Pd4Cd4Ag (Imm2)

Pd4Cd4Ag was derived from Pd4Ag5 (I4/mmm) by replacing 80% of the Ag by Cd in an ordered pattern.

r2SCAN: meta-GGA DFT (VASP), gave the structure
PBEsol: plane-wave DFT (VASP), relaxed for itself
MACE-MPA-0: machine-learned potential, relaxed for itself

Computing times, on virtual CPUs of a shared AMD EPYC server
Method | k-points | One run
r2SCAN (VASP) | 9×9×9 | 3.6 min on 16 CPUs
PBEsol (VASP) | 9×9×9 | 3.3 min on 8 CPUs
MS-PBEl (VASP) | 9×9×9 | 4.8 min on 8 CPUs
MACE-MPA-0 | n/a | under 1 s on 1 CPU
One run is the wall time to compute the 9-atom cell from scratch, at fixed geometry with those k-points, plus any analysis of its bands, orbitals and charges, which differs between methods.

The density of states is a broadened average over interpolated bands, and can be 20% or more from the value at the Fermi level itself.

The crystal is orthorhombic (Imm2). Its primitive cell in extended XYZ format, in Å:
9
Lattice="-4.4224 4.363 2.005 4.4224 -4.363 2.005 4.4224 4.363 -2.005" pbc="T T T"
Pd 2.942 2.923 0
Pd 1.456 1.47 2.005
Pd 1.48 -1.44 2.005
Pd -1.456 1.47 2.005
Cd 0 8.656 0
Cd 2.863 0.05 0
Cd 5.982 0.05 0
Cd 0 2.818 0
Ag 0 5.819 0

Property | Method and value
Formation energy (eV/atom) | r2SCAN gives −0.304, PBEsol gives −0.278, MACE-MPA-0 gives −0.281
Volume per atom (Å³) | r2SCAN gives 17.19, PBEsol gives 16.68, MACE-MPA-0 gives 17.78
Bulk modulus (GPa) | MACE-MPA-0 gives 92
Density of states within 0.4 eV of E_F (states/eV per atom) | r2SCAN gives 0.28, PBEsol gives 0.30

It has no band gap in r2SCAN.

At 0 K, MACE-MPA-0 finds no imaginary vibration in a supercell of 72 atoms. Its r2SCAN energy of mixing from Pd4Ag5 and Pd4Cd5 in the I4/mmm structure is −29 meV/atom.